Crystal record: GeZr2NbO8 (P-4m2)

GeZr2NbO8 was derived from HfZr2TiO8 (P-4m2; itself made from HfO2 by substitution) by replacing Ti by Nb, then replacing Hf by Ge.

How was it computed?
Structure relaxed by PBEsol in the program VASP. Relaxed separately: the machine-learned potential MACE-MPA-0.

Computing times, on virtual CPUs of a shared server
Method | k-points | One run
PBEsol (VASP) | 8×8×3 | 2.8 min on 2 CPUs
LAK (VASP) | 8×8×3 | 3.9 min on 6 CPUs
MACE-MPA-0 | n/a | under 1 s on 1 CPU
One run is the wall time to compute the 12-atom cell from scratch, at fixed geometry with those k-points, plus any analysis of its bands, orbitals and charges, which differs between methods.

A machine-learned potential finds that this structure, once disturbed, distorts and gains at least 87 meV per atom. The density of states is a broadened average over interpolated bands, and can be 20% or more from the value at the Fermi level itself. The orbitals' densities at the program's own Fermi level add up to more than the PBEsol density of states. Two such values in three are over 10% too low, and some by half.

Where are the atoms?
The crystal is tetragonal (P-4m2). Its primitive cell in POSCAR format:
GeZr2NbO8
1.0
0 -2.4913 2.4913
0 2.4913 2.4913
-10.4329 0 0
O Nb Zr Ge
8 1 2 1
Direct
0 0.5 0.0874
0.5 0 0.1587
0.5 0 0.9126
0 0.5 0.8413
0 0.5 0.5882
0.5 0 0.6484
0.5 0 0.4118
0 0.5 0.3516
0.5 0.5 0.5
0 0 0.7543
0 0 0.2457
0.5 0.5 0

What is known of its stability?
At 0 K, MACE-MPA-0 finds it unstable, with imaginary vibration at the zone centre (down to 66i cm⁻¹).

What does the calculation predict?
Method | Formation energy (eV/atom) | Volume per atom (Å³) | Density of states within 0.4 eV of E_F (states/eV per atom)
PBEsol | −2.734 | 10.79 | 0.21
MACE-MPA-0 | −2.741 | 11.26 | n/a

It has no band gap in PBEsol, and the states at the Fermi level are mainly Nb d and O p.